Relaxed structures: Cu2Bi2O2SSe

In Cu2Bi2O2SSe, every Bi atom was replaced by As, In or Sb. Each began in the structure of Cu2Bi2O2SSe, and the atoms and the lattice relaxed within its symmetry.

Cu2Bi2O2SSe (P4mm), relaxed in r2SCAN+D3(BJ) (VASP):
{"group": "P4mm", "cell": {"a": 3.877, "c": 8.732}, "sites": [["Bi", "1a", 0, 0, 0.9992], ["Bi", "1b", 0.5, 0.5, 0.289], ["Cu", "2c", 0, 0.5, 0.6623], ["O", "2c", 0, 0.5, 0.141], ["S", "1b", 0.5, 0.5, 0.813], ["Se", "1a", 0, 0, 0.4751]]}

Cu2Bi2O2SSe (P4mm), relaxed in rev-vdW-DF2 (VASP):
{"group": "P4mm", "cell": {"a": 3.909, "c": 8.785}, "sites": [["Bi", "1a", 0, 0, 0.9987], ["Bi", "1b", 0.5, 0.5, 0.2891], ["Cu", "2c", 0, 0.5, 0.663], ["O", "2c", 0, 0.5, 0.1406], ["S", "1b", 0.5, 0.5, 0.8142], ["Se", "1a", 0, 0, 0.4737]]}

Cu2Bi2O2SSe (P4mm), relaxed in LDA (SIESTA):
{"group": "P4mm", "cell": {"a": 3.881, "c": 8.583}, "sites": [["Bi", "1a", 0, 0, 0.9927], ["Bi", "1b", 0.5, 0.5, 0.2908], ["Cu", "2c", 0, 0.5, 0.6649], ["O", "2c", 0, 0.5, 0.14], ["S", "1b", 0.5, 0.5, 0.8146], ["Se", "1a", 0, 0, 0.4751]]}

Cu2As2O2SSe (P4mm), unstable to distortion according to a learned potential, relaxed in rev-vdW-DF2 (VASP):
{"group": "P4mm", "cell": {"a": 3.644, "c": 8.625}, "sites": [["As", "1a", 0, 0, 0.0204], ["As", "1b", 0.5, 0.5, 0.2776], ["Cu", "2c", 0, 0.5, 0.6604], ["O", "2c", 0, 0.5, 0.1407], ["S", "1b", 0.5, 0.5, 0.8308], ["Se", "1a", 0, 0, 0.4521]]}

Cu2As2O2SSe (P4mm), unstable to distortion according to a learned potential, relaxed in LDA (SIESTA):
{"group": "P4mm", "cell": {"a": 3.608, "c": 8.426}, "sites": [["As", "1a", 0, 0, 0.0125], ["As", "1b", 0.5, 0.5, 0.2775], ["Cu", "2c", 0, 0.5, 0.6626], ["O", "2c", 0, 0.5, 0.1402], ["S", "1b", 0.5, 0.5, 0.8347], ["Se", "1a", 0, 0, 0.4527]]}

Cu2In2O2SSe (P4mm), unstable to distortion according to a learned potential, relaxed in rev-vdW-DF2 (VASP):
{"group": "P4mm", "cell": {"a": 3.852, "c": 8.472}, "sites": [["Cu", "2c", 0, 0.5, 0.6672], ["In", "1a", 0, 0, 0.0188], ["In", "1b", 0.5, 0.5, 0.2645], ["O", "2c", 0, 0.5, 0.1368], ["S", "1b", 0.5, 0.5, 0.8225], ["Se", "1a", 0, 0, 0.4692]]}

Cu2In2O2SSe (P4mm), unstable to distortion according to a learned potential, relaxed in LDA (SIESTA):
{"group": "P4mm", "cell": {"a": 3.808, "c": 8.174}, "sites": [["Cu", "2c", 0, 0.5, 0.6737], ["In", "1a", 0, 0, 0.0089], ["In", "1b", 0.5, 0.5, 0.2631], ["O", "2c", 0, 0.5, 0.1338], ["S", "1b", 0.5, 0.5, 0.8293], ["Se", "1a", 0, 0, 0.4667]]}

Cu2Sb2O2SSe (P4mm), relaxed in rev-vdW-DF2 (VASP):
{"group": "P4mm", "cell": {"a": 3.804, "c": 8.775}, "sites": [["Cu", "2c", 0, 0.5, 0.6615], ["O", "2c", 0, 0.5, 0.1408], ["S", "1b", 0.5, 0.5, 0.8203], ["Sb", "1a", 0, 0, 0.0053], ["Sb", "1b", 0.5, 0.5, 0.2863], ["Se", "1a", 0, 0, 0.4664]]}

Cu2Sb2O2SSe (P4mm), relaxed in LDA (SIESTA):
{"group": "P4mm", "cell": {"a": 3.783, "c": 8.57}, "sites": [["Cu", "2c", 0, 0.5, 0.6639], ["O", "2c", 0, 0.5, 0.1402], ["S", "1b", 0.5, 0.5, 0.821], ["Sb", "1a", 0, 0, 0.9985], ["Sb", "1b", 0.5, 0.5, 0.2876], ["Se", "1a", 0, 0, 0.4679]]}

Cu2In2O2SSe (P4mm), held on the lattice of Cu2Bi2O2SSe, relaxed in r2SCAN+D3(BJ) (VASP):
{"group": "P4mm", "cell": {"a": 3.877, "c": 8.733}, "sites": [["Cu", "2c", 0, 0.5, 0.6644], ["In", "1a", 0, 0, 0.0286], ["In", "1b", 0.5, 0.5, 0.2616], ["O", "2c", 0, 0.5, 0.1384], ["S", "1b", 0.5, 0.5, 0.8145], ["Se", "1a", 0, 0, 0.4728]]}

Cu2In2O2SSe (P4mm), held on the lattice of Cu2Bi2O2SSe, relaxed in rev-vdW-DF2 (VASP):
{"group": "P4mm", "cell": {"a": 3.909, "c": 8.783}, "sites": [["Cu", "2c", 0, 0.5, 0.6645], ["In", "1a", 0, 0, 0.0273], ["In", "1b", 0.5, 0.5, 0.2616], ["O", "2c", 0, 0.5, 0.1382], ["S", "1b", 0.5, 0.5, 0.8136], ["Se", "1a", 0, 0, 0.4751]]}

Cu2In2O2SSe (P4mm), held on the lattice of Cu2Bi2O2SSe, relaxed in LDA (SIESTA):
{"group": "P4mm", "cell": {"a": 3.881, "c": 8.581}, "sites": [["Cu", "2c", 0, 0.5, 0.6694], ["In", "1a", 0, 0, 0.0206], ["In", "1b", 0.5, 0.5, 0.2591], ["O", "2c", 0, 0.5, 0.1357], ["S", "1b", 0.5, 0.5, 0.818], ["Se", "1a", 0, 0, 0.475]]}
